Relaxed structures: Ta4Nb2N3

In Ta4Nb2N3, a fraction x of the N atoms was replaced by C. Every composition used one cell of 9 atoms with 3 of these sites, and the atoms and the lattice relaxed.

Ta4Nb2N3 (Cm), relaxed in PBEsol (VASP):
{"group": "Cm", "cell": {"a": 5.27, "b": 9.104, "c": 4.929, "beta": 90.01}, "sites": [["N", "2a", 0.0014, 0, 0], ["N", "4b", 0.4999, 0.1654, 0.5008], ["Nb", "4b", 0.3335, 0.3333, 0.248], ["Ta", "2a", 0.1662, 0.5, 0.7549], ["Ta", "2a", 0.3339, 0, 0.2463], ["Ta", "4b", 0.1658, 0.1669, 0.7507]]}

Ta4Nb2CN2 (P1), relaxed in r2SCAN (VASP):
9
Lattice="2.6593 -4.6231 -0.0018 -5.3343 0.0044 -0.0037 -0.004 -0.0048 -4.9339" pbc="T T T"
N -2.674 -4.614 -4.934
Ta -0.886 -4.623 -3.719
Ta 1.759 -3.076 -3.713
Ta -0.9 -1.559 -3.732
N -0.017 -3.08 -2.48
C -2.665 -1.544 -2.473
Nb 0.865 -4.619 -1.215
Ta -1.771 -3.071 -1.216
Nb 0.888 -1.559 -1.213

Ta4Nb2C2N (P1), relaxed in r2SCAN (VASP):
9
Lattice="2.678 -4.6555 -0.0013 -5.3738 0.0033 -0.0042 -0.0044 -0.0045 -4.9327" pbc="T T T"
C -2.697 -4.65 -4.935
Ta -0.89 -4.655 -3.708
Ta 1.769 -3.095 -3.701
Ta -0.906 -1.572 -3.719
N -0.019 -3.103 -2.482
C -2.685 -1.556 -2.475
Nb 0.864 -4.648 -1.224
Ta -1.78 -3.088 -1.223
Nb 0.896 -1.574 -1.223

Ta4Nb2C3 (Cm), relaxed in r2SCAN (VASP):
{"group": "Cm", "cell": {"a": 5.419, "b": 9.38, "c": 4.923, "beta": 90.17}, "sites": [["C", "2a", 0.0013, 0, 0.9986], ["C", "4b", 0.4997, 0.166, 0.5014], ["Nb", "4b", 0.3309, 0.3311, 0.2476], ["Ta", "2a", 0.1622, 0.5, 0.7538], ["Ta", "2a", 0.3379, 0, 0.2475], ["Ta", "4b", 0.1688, 0.1689, 0.7511]]}
